Relaxed structures: SnSi4C5

In SnSi4C5, one Sn atom in 7 was replaced by Al, Ga or Sb. All runs used one cell of 70 atoms, in which the atoms and the lattice relaxed.

Al substituting for Sn in SnSi4C5 (P3m1), 1 in 7, spin-polarized, relaxed in PBE:
{"group": "P3", "cell": {"a": 8.404, "c": 13.125}, "sites": [["Al", "1a", 0, 0, 0.2008], ["C", "1a", 0, 0, 0.0401], ["C", "1a", 0, 0, 0.4605], ["C", "1b", "1/3", "2/3", 0.6503], ["C", "1c", "2/3", "1/3", 0.27], ["C", "1c", "2/3", "1/3", 0.8417], ["C", "3d", 0.0474, 0.8092, 0.6509], ["C", "3d", 0.0938, 0.6143, 0.2705], ["C", "3d", 0.0952, 0.6187, 0.8421], ["C", "3d", 0.143, 0.4277, 0.4588], ["C", "3d", 0.1432, 0.4285, 0.0311], ["C", "3d", 0.2228, 0.0441, 0.2686], ["C", "3d", 0.2373, 0.0474, 0.843], ["C", "3d", 0.4281, 0.2852, 0.4585], ["C", "3d", 0.4287, 0.2857, 0.0312], ["C", "3d", 0.4759, 0.0952, 0.6505], ["Si", "1a", 0, 0, 0.6041], ["Si", "1b", "1/3", "2/3", 0.7948], ["Si", "1c", "2/3", "1/3", 0.412], ["Si", "1c", "2/3", "1/3", 0.9861], ["Si", "3d", 0.0475, 0.8096, 0.7954], ["Si", "3d", 0.0949, 0.6179, 0.4122], ["Si", "3d", 0.095, 0.6185, 0.9864], ["Si", "3d", 0.1429, 0.4281, 0.6034], ["Si", "3d", 0.2339, 0.0467, 0.9883], ["Si", "3d", 0.2356, 0.0469, 0.4103], ["Si", "3d", 0.4285, 0.2856, 0.6033], ["Si", "3d", 0.4754, 0.0951, 0.7953], ["Sn", "3d", 0.1425, 0.4228, 0.1983], ["Sn", "3d", 0.4236, 0.2807, 0.1984]]}

Ga substituting for Sn in SnSi4C5 (P3m1), 1 in 7, spin-polarized, relaxed in PBE:
{"group": "P3", "cell": {"a": 8.408, "c": 13.131}, "sites": [["C", "1a", 0, 0, 0.038], ["C", "1a", 0, 0, 0.4603], ["C", "1b", "1/3", "2/3", 0.6502], ["C", "1c", "2/3", "1/3", 0.2702], ["C", "1c", "2/3", "1/3", 0.842], ["C", "3d", 0.0475, 0.8094, 0.6509], ["C", "3d", 0.094, 0.6153, 0.2706], ["C", "3d", 0.0952, 0.6188, 0.842], ["C", "3d", 0.1429, 0.4279, 0.4588], ["C", "3d", 0.1431, 0.4284, 0.0313], ["C", "3d", 0.2251, 0.0444, 0.2691], ["C", "3d", 0.2375, 0.0475, 0.8428], ["C", "3d", 0.4282, 0.2852, 0.4588], ["C", "3d", 0.4286, 0.2858, 0.0313], ["C", "3d", 0.4761, 0.0952, 0.6506], ["Ga", "1a", 0, 0, 0.1994], ["Si", "1a", 0, 0, 0.604], ["Si", "1b", "1/3", "2/3", 0.7947], ["Si", "1c", "2/3", "1/3", 0.4121], ["Si", "1c", "2/3", "1/3", 0.9863], ["Si", "3d", 0.0475, 0.8096, 0.7953], ["Si", "3d", 0.0949, 0.6182, 0.4122], ["Si", "3d", 0.0951, 0.6186, 0.9863], ["Si", "3d", 0.1428, 0.4282, 0.6034], ["Si", "3d", 0.2346, 0.0469, 0.9879], ["Si", "3d", 0.2358, 0.047, 0.4107], ["Si", "3d", 0.4283, 0.2855, 0.6035], ["Si", "3d", 0.4756, 0.0952, 0.7952], ["Sn", "3d", 0.1424, 0.4236, 0.1984], ["Sn", "3d", 0.4241, 0.281, 0.1986]]}

Sb substituting for Sn in SnSi4C5 (P3m1), 1 in 7, relaxed in PBE:
{"group": "P3", "cell": {"a": 8.447, "c": 13.124}, "sites": [["C", "1a", 0, 0, 0.0339], ["C", "1a", 0, 0, 0.4592], ["C", "1b", "1/3", "2/3", 0.65], ["C", "1c", "2/3", "1/3", 0.2712], ["C", "1c", "2/3", "1/3", 0.8414], ["C", "3d", 0.0476, 0.8096, 0.6504], ["C", "3d", 0.0941, 0.618, 0.271], ["C", "3d", 0.0953, 0.6191, 0.8413], ["C", "3d", 0.1429, 0.4284, 0.459], ["C", "3d", 0.143, 0.4289, 0.0309], ["C", "3d", 0.2358, 0.0469, 0.2703], ["C", "3d", 0.2373, 0.0474, 0.842], ["C", "3d", 0.4285, 0.2855, 0.4591], ["C", "3d", 0.4288, 0.2859, 0.0308], ["C", "3d", 0.476, 0.0952, 0.6504], ["Sb", "1a", 0, 0, 0.2023], ["Si", "1a", 0, 0, 0.6047], ["Si", "1b", "1/3", "2/3", 0.7944], ["Si", "1c", "2/3", "1/3", 0.4132], ["Si", "1c", "2/3", "1/3", 0.985], ["Si", "3d", 0.0476, 0.8095, 0.7947], ["Si", "3d", 0.095, 0.6188, 0.413], ["Si", "3d", 0.0954, 0.6193, 0.985], ["Si", "3d", 0.1429, 0.4285, 0.6041], ["Si", "3d", 0.238, 0.0475, 0.4142], ["Si", "3d", 0.2403, 0.048, 0.9858], ["Si", "3d", 0.4285, 0.2857, 0.6043], ["Si", "3d", 0.4762, 0.0952, 0.7947], ["Sn", "3d", 0.1446, 0.4302, 0.1986], ["Sn", "3d", 0.4299, 0.2868, 0.1984]]}
